Relaxed structures: Zr2Ni4GaSb

A uniaxial stress strained Zr2Ni4GaSb along [1-100]. Positive strain is tensile. Indices refer to the conventional cell of the ordered crystal (P-3m1). The atoms and the rest of the lattice relaxed, so that the only stress is the imposed one.

Zr2Ni4GaSb (P-3m1), relaxed in PBEsol:
{"group": "P-3m1", "cell": {"a": 4.121, "c": 8.083}, "sites": [["Ga", "1a", 0, 0, 0], ["Ni", "2d", "1/3", "2/3", 0.5984], ["Ni", "2d", "1/3", "2/3", 0.9184], ["Sb", "1b", 0, 0, 0.5], ["Zr", "2d", "1/3", "2/3", 0.2405]]}

Zr2Ni4GaSb (P-3m1), relaxed in HSE06:
{"group": "P-3m1", "cell": {"a": 4.126, "c": 8.159}, "sites": [["Ga", "1a", 0, 0, 0], ["Ni", "2d", "1/3", "2/3", 0.6001], ["Ni", "2d", "1/3", "2/3", 0.9205], ["Sb", "1b", 0, 0, 0.5], ["Zr", "2d", "1/3", "2/3", 0.2418]]}

Zr2Ni4GaSb (P-3m1), -2% uniaxial strain along [1-100], relaxed in r2SCAN:
{"group": "C2/m", "cell": {"a": 7.016, "b": 4.163, "c": 8.228, "beta": 90.15}, "sites": [["Ga", "2a", 0, 0, 0], ["Ni", "4i", 0.1638, 0.5, 0.601], ["Ni", "4i", 0.1657, 0.5, 0.9193], ["Sb", "2c", 0, 0, 0.5], ["Zr", "4i", 0.1689, 0.5, 0.2401]]}

Zr2Ni4GaSb (P-3m1), -2% uniaxial strain along [1-100], relaxed in PBEsol:
{"group": "C2/m", "cell": {"a": 6.995, "b": 4.152, "c": 8.132, "beta": 90.14}, "sites": [["Ga", "2a", 0, 0, 0], ["Ni", "4i", 0.1638, 0.5, 0.6], ["Ni", "4i", 0.1656, 0.5, 0.9185], ["Sb", "2c", 0, 0, 0.5], ["Zr", "4i", 0.1691, 0.5, 0.2406]]}

Zr2Ni4GaSb (P-3m1), -2% uniaxial strain along [1-100], relaxed in HSE06:
{"group": "C2/m", "cell": {"a": 7.004, "b": 4.155, "c": 8.211, "beta": 90.19}, "sites": [["Ga", "2a", 0, 0, 0], ["Ni", "4i", 0.164, 0.5, 0.6017], ["Ni", "4i", 0.1659, 0.5, 0.9206], ["Sb", "2c", 0, 0, 0.5], ["Zr", "4i", 0.1686, 0.5, 0.2417]]}

Zr2Ni4GaSb (P-3m1), -1% uniaxial strain along [1-100], relaxed in r2SCAN:
{"group": "C2/m", "cell": {"a": 7.088, "b": 4.149, "c": 8.2, "beta": 90.08}, "sites": [["Ga", "2a", 0, 0, 0], ["Ni", "4i", 0.1653, 0.5, 0.6], ["Ni", "4i", 0.1662, 0.5, 0.9192], ["Sb", "2c", 0, 0, 0.5], ["Zr", "4i", 0.1677, 0.5, 0.24]]}

Zr2Ni4GaSb (P-3m1), -1% uniaxial strain along [1-100], relaxed in PBEsol:
{"group": "C2/m", "cell": {"a": 7.066, "b": 4.137, "c": 8.106, "beta": 90.07}, "sites": [["Ga", "2a", 0, 0, 0], ["Ni", "4i", 0.1653, 0.5, 0.5991], ["Ni", "4i", 0.1662, 0.5, 0.9184], ["Sb", "2c", 0, 0, 0.5], ["Zr", "4i", 0.1678, 0.5, 0.2405]]}

Zr2Ni4GaSb (P-3m1), -1% uniaxial strain along [1-100], relaxed in HSE06:
{"group": "C2/m", "cell": {"a": 7.076, "b": 4.141, "c": 8.184, "beta": 90.1}, "sites": [["Ga", "2a", 0, 0, 0], ["Ni", "4i", 0.1653, 0.5, 0.6009], ["Ni", "4i", 0.1663, 0.5, 0.9206], ["Sb", "2c", 0, 0, 0.5], ["Zr", "4i", 0.1675, 0.5, 0.2417]]}

Zr2Ni4GaSb (P-3m1), +1% uniaxial strain along [1-100], relaxed in r2SCAN:
{"group": "C2/m", "cell": {"a": 7.231, "b": 4.118, "c": 8.155, "beta": 90.08}, "sites": [["Ga", "2a", 0, 0, 0], ["Ni", "4i", 0.1671, 0.5, 0.0809], ["Ni", "4i", 0.168, 0.5, 0.4014], ["Sb", "2c", 0, 0, 0.5], ["Zr", "4i", 0.1657, 0.5, 0.7599]]}

Zr2Ni4GaSb (P-3m1), +1% uniaxial strain along [1-100], relaxed in PBEsol:
{"group": "C2/m", "cell": {"a": 7.209, "b": 4.105, "c": 8.062, "beta": 90.07}, "sites": [["Ga", "2a", 0, 0, 0], ["Ni", "4i", 0.1671, 0.5, 0.0817], ["Ni", "4i", 0.168, 0.5, 0.4022], ["Sb", "2c", 0, 0, 0.5], ["Zr", "4i", 0.1656, 0.5, 0.7594]]}

Zr2Ni4GaSb (P-3m1), +1% uniaxial strain along [1-100], relaxed in HSE06:
{"group": "C2/m", "cell": {"a": 7.219, "b": 4.111, "c": 8.136, "beta": 90.11}, "sites": [["Ga", "2a", 0, 0, 0], ["Ni", "4i", 0.167, 0.5, 0.0796], ["Ni", "4i", 0.168, 0.5, 0.4006], ["Sb", "2c", 0, 0, 0.5], ["Zr", "4i", 0.1659, 0.5, 0.7582]]}

Zr2Ni4GaSb (P-3m1), +2% uniaxial strain along [1-100], relaxed in r2SCAN:
{"group": "C2/m", "cell": {"a": 7.303, "b": 4.102, "c": 8.136, "beta": 90.16}, "sites": [["Ga", "2a", 0, 0, 0], ["Ni", "4i", 0.1674, 0.5, 0.0809], ["Ni", "4i", 0.1694, 0.5, 0.4018], ["Sb", "2c", 0, 0, 0.5], ["Zr", "4i", 0.1649, 0.5, 0.7598]]}

Zr2Ni4GaSb (P-3m1), +2% uniaxial strain along [1-100], relaxed in PBEsol:
{"group": "C2/m", "cell": {"a": 7.28, "b": 4.088, "c": 8.044, "beta": 90.14}, "sites": [["Ga", "2a", 0, 0, 0], ["Ni", "4i", 0.1675, 0.5, 0.0818], ["Ni", "4i", 0.1694, 0.5, 0.4026], ["Sb", "2c", 0, 0, 0.5], ["Zr", "4i", 0.1647, 0.5, 0.7593]]}

Zr2Ni4GaSb (P-3m1), +2% uniaxial strain along [1-100], relaxed in HSE06:
{"group": "C2/m", "cell": {"a": 7.29, "b": 4.096, "c": 8.116, "beta": 90.22}, "sites": [["Ga", "2a", 0, 0, 0], ["Ni", "4i", 0.1672, 0.5, 0.0797], ["Ni", "4i", 0.1693, 0.5, 0.4012], ["Sb", "2c", 0, 0, 0.5], ["Zr", "4i", 0.1652, 0.5, 0.7582]]}

Zr2Ni4GaSb (P-3m1), +2% uniaxial strain along [1-100], other dimensions held, relaxed in r2SCAN:
{"group": "C2/m", "cell": {"a": 7.303, "b": 4.133, "c": 8.176, "beta": 90.0}, "sites": [["Ga", "2a", 0, 0, 0], ["Ni", "4i", 0.1672, 0.5, 0.0807], ["Ni", "4i", 0.1687, 0.5, 0.4015], ["Sb", "2c", 0, 0, 0.5], ["Zr", "4i", 0.1654, 0.5, 0.7599]]}

Zr2Ni4GaSb (P-3m1), +2% uniaxial strain along [1-100], other dimensions held, relaxed in PBEsol:
{"group": "C2/m", "cell": {"a": 7.28, "b": 4.121, "c": 8.083, "beta": 90.0}, "sites": [["Ga", "2a", 0, 0, 0], ["Ni", "4i", 0.1672, 0.5, 0.0815], ["Ni", "4i", 0.1687, 0.5, 0.4024], ["Sb", "2c", 0, 0, 0.5], ["Zr", "4i", 0.1652, 0.5, 0.7595]]}

Zr2Ni4GaSb (P-3m1), +2% uniaxial strain along [1-100], other dimensions held, relaxed in HSE06:
{"group": "C2/m", "cell": {"a": 7.29, "b": 4.126, "c": 8.158, "beta": 90.0}, "sites": [["Ga", "2a", 0, 0, 0], ["Ni", "4i", 0.167, 0.5, 0.0793], ["Ni", "4i", 0.1687, 0.5, 0.4008], ["Sb", "2c", 0, 0, 0.5], ["Zr", "4i", 0.1656, 0.5, 0.7583]]}
